Relaxed structures: La2MoFeSi2

In La2MoFeSi2, every Si atom was replaced by Ge, Sn or Pb. Each began in the structure of La2MoFeSi2, and the atoms and the lattice relaxed within its symmetry.

La2MoFeGe2 (P-4m2), held on the lattice of La2MoFeSi2, spin-polarized, relaxed in PBE (VASP):
{"group": "P-4m2", "cell": {"a": 4.06, "c": 7.751}, "sites": [["Fe", "1b", 0.5, 0.5, 0], ["Ge", "2g", 0, 0.5, 0.7954], ["La", "2g", 0, 0.5, 0.3434], ["Mo", "1a", 0, 0, 0]]}
